Al4GaN4As (Imm2)

This crystal was derived from In4GaP4As (Imm2; itself made from InP by substitution) by replacing In by Al, then replacing P by N.

How was it computed?
r2SCAN: meta-GGA DFT (our DFT code), gave the structure
PBEsol: plane-wave DFT (our DFT code), relaxed for itself

Computing times, on virtual CPUs of a shared Intel Xeon server
Method | k-points | One run
r2SCAN (our DFT code) | 9×9×9 | 3.6 min on 2 CPUs
r2SCAN (VASP) | 9×9×9 | not given
PBEsol (our DFT code) | 9×9×9 | 3.8 min on 1 CPU
r2SCAN-L (VASP) | 9×9×9 | not given
HSE06 (our DFT code) | 9×9×9 | 3.9 min on 8 CPUs
One run is the wall time to compute the 10-atom cell from scratch, at fixed geometry with those k-points, plus any analysis of its bands, orbitals and charges, which differs between methods.

The hardness isn't simulated, but is estimated as 0.151 times the shear modulus, by Teter's empirical rule. In tests on known covalent crystals, that was typically within 20% of the measured hardness, and at times 50% off. It leaves out the hardening of real samples by alloying, dopants and other defects.

Where are the atoms?
{"space_group": "Imm2 (No. 44)", "abc_angstrom": [3.27, 3.272, 23.353], "angles": [90, 90, 90], "sites": [["N", "2b", 0, 0.5, 0.1328], ["N", "2b", 0, 0.5, 0.3639], ["N", "2b", 0.5, 0, 0.4592], ["N", "2b", 0.5, 0, 0.0454], ["Ga", "2a", 0, 0, 0.4117], ["As", "2b", 0.5, 0, 0.2487], ["Al", "2a", 0, 0, 0.002], ["Al", "2a", 0, 0, 0.589], ["Al", "2a", 0, 0, 0.1763], ["Al", "2a", 0, 0, 0.8209]]}

What does the calculation predict?
Formation energy (eV/atom): r2SCAN gives −0.992, PBEsol gives −0.879
Volume per atom (Å³): r2SCAN gives 12.50, PBEsol gives 12.52
Bulk modulus (GPa): PBEsol gives 156
Vickers hardness estimate (GPa): PBEsol gives 9.1

It has no band gap in r2SCAN. It has none in HSE06 either. The machine-learned potential PET-MAD-S 1.6 disagrees on the Vickers hardness estimate, giving 12.4 GPa.

What is known of its stability?
At 0 K, PBEsol finds no imaginary vibration at the zone centre.